Tetragonal BaCa2GaO4F from first principles

This crystal was built from BaSr2GaO4F (I4/mcm) by replacing Sr by Ca.

How was it computed?
Structure relaxed by HSE06 in the program VASP. Also run on that structure: SCAN (GPAW). Relaxed separately: r2SCAN (VASP) and the machine-learned potential SevenNet-l3i5+D3(BJ).

Computing times, on virtual CPUs of a shared AMD EPYC server
Method | k-points | One run
HSE06 (VASP) | 2×2×2 | not given
r2SCAN (VASP) | 4×4×4 | not given
SCAN (GPAW) | 4×4×4 | 9.9 min on 8 CPUs
HLE17 (VASP) | 4×4×4 | not given
DD-PBE0 (VASP) | 2×2×2 | not given
SevenNet-l3i5+D3(BJ) | n/a | under 1 s on 1 CPU
One run is the wall time to compute the 18-atom cell from scratch, at fixed geometry with those k-points, plus any analysis of its bands, orbitals and charges, which differs between methods. One run of DD-PBE0 (VASP) leaves out the run for its permittivity. Semilocal runs correct the energies, forces and stresses of HSE06 (VASP) for a coarse k-mesh, and a single run's time leaves them out.

The HSE06 k-mesh is coarse, which can put its gap about 0.1 eV off.

What does the calculation predict?
Property | Method and value
Band gap (eV) | HSE06 gives 5.90, r2SCAN gives 4.88, SCAN gives 4.85
Formation energy (eV/atom) | HSE06 gives −2.929, r2SCAN gives −3.117, SevenNet-l3i5+D3(BJ) gives −2.923
Volume per atom (Å³) | HSE06 gives 13.72, r2SCAN gives 13.72, SevenNet-l3i5+D3(BJ) gives 13.82
Bulk modulus (GPa) | SevenNet-l3i5+D3(BJ) gives 99
Harmonic-mean electron mass (m_e) | r2SCAN gives 0.454

In HSE06 the gap is indirect; the valence edge is mainly O p.

What is known of its stability?
At 0 K, SevenNet-l3i5+D3(BJ) finds no imaginary vibration at the zone centre.

Where are the atoms?
The crystal is tetragonal (I4/mcm). Its primitive cell in extended XYZ format, in Å:
18
Lattice="-3.3282 3.3282 5.5751 3.3282 -3.3282 5.5751 3.3282 3.3282 -5.5751" pbc="T T T"
O 4.292 0.964 -1.527
O -0.964 2.365 7.102
O 2.365 0.964 4.048
O 0.964 2.365 1.527
O -0.964 2.365 4.048
O 4.292 0.964 1.527
O 0.964 2.365 -1.527
O 2.365 0.964 7.102
F 0 0 0
F 0 0 5.575
Ga 0 3.328 2.788
Ga 3.328 0 2.788
Ca 1.12 4.448 0
Ca 2.208 -1.12 5.575
Ca 2.208 1.12 0
Ca 1.12 2.208 5.575
Ba 0 0 2.788
Ba 0 0 8.363